Relaxed structures: Sn2Pt2S7Se

A uniaxial stress strained Sn2Pt2S7Se along [010]. Positive strain is tensile. Indices refer to the conventional cell of the ordered crystal (Cm). The atoms and the rest of the lattice relaxed, so that the only stress is the imposed one.

Sn2Pt2S7Se (Cm), -1% uniaxial strain along [010], relaxed in PBE (VASP):
{"group": "Cm", "cell": {"a": 12.688, "b": 7.215, "c": 7.446, "beta": 125.05}, "sites": [["Pt", "4b", 0.375, 0.2476, 0.3765], ["S", "2a", 0.3728, 0.5, 0.5858], ["S", "2a", 0.3738, 0, 0.5948], ["S", "2a", 0.3775, 0, 0.1653], ["S", "4b", 0.1064, 0.2488, 0.6078], ["S", "4b", 0.1424, 0.2484, 0.1436], ["Se", "2a", 0.3813, 0.5, 0.1492], ["Sn", "2a", 0.1214, 0.5, 0.8726], ["Sn", "2a", 0.1257, 0.5, 0.3767]]}

Sn2Pt2S7Se (Cm), -2% uniaxial strain along [010], relaxed in PBE (VASP):
{"group": "Cm", "cell": {"a": 12.729, "b": 7.142, "c": 7.45, "beta": 124.95}, "sites": [["Pt", "4b", 0.375, 0.2477, 0.3765], ["S", "2a", 0.3719, 0.5, 0.5866], ["S", "2a", 0.3747, 0, 0.5972], ["S", "2a", 0.3785, 0, 0.1645], ["S", "4b", 0.1054, 0.2467, 0.6069], ["S", "4b", 0.1434, 0.2464, 0.1446], ["Se", "2a", 0.3802, 0.5, 0.1463], ["Sn", "2a", 0.1214, 0.5, 0.8726], ["Sn", "2a", 0.1257, 0.5, 0.3768]]}

Sn2Pt2S7Se (Cm), -3% uniaxial strain along [010], relaxed in PBE (VASP):
{"group": "Cm", "cell": {"a": 12.768, "b": 7.069, "c": 7.454, "beta": 124.85}, "sites": [["Pt", "4b", 0.375, 0.2477, 0.3765], ["S", "2a", 0.371, 0.5, 0.5875], ["S", "2a", 0.3756, 0, 0.5996], ["S", "2a", 0.3794, 0, 0.1638], ["S", "4b", 0.1045, 0.2447, 0.6059], ["S", "4b", 0.1443, 0.2444, 0.1456], ["Se", "2a", 0.3792, 0.5, 0.1434], ["Sn", "2a", 0.1215, 0.5, 0.8727], ["Sn", "2a", 0.1257, 0.5, 0.3768]]}

Sn2Pt2S7Se (Cm), -3% uniaxial strain along [010], other dimensions held, relaxed in PBE (VASP):
{"group": "Cm", "cell": {"a": 12.648, "b": 7.069, "c": 7.443, "beta": 125.16}, "sites": [["Pt", "4b", 0.375, 0.2477, 0.3765], ["S", "2a", 0.3729, 0.5, 0.5894], ["S", "2a", 0.3736, 0, 0.5976], ["S", "2a", 0.3774, 0, 0.1618], ["S", "4b", 0.1071, 0.245, 0.6085], ["S", "4b", 0.1417, 0.2447, 0.143], ["Se", "2a", 0.3814, 0.5, 0.1457], ["Sn", "2a", 0.1214, 0.5, 0.8728], ["Sn", "2a", 0.1257, 0.5, 0.3769]]}
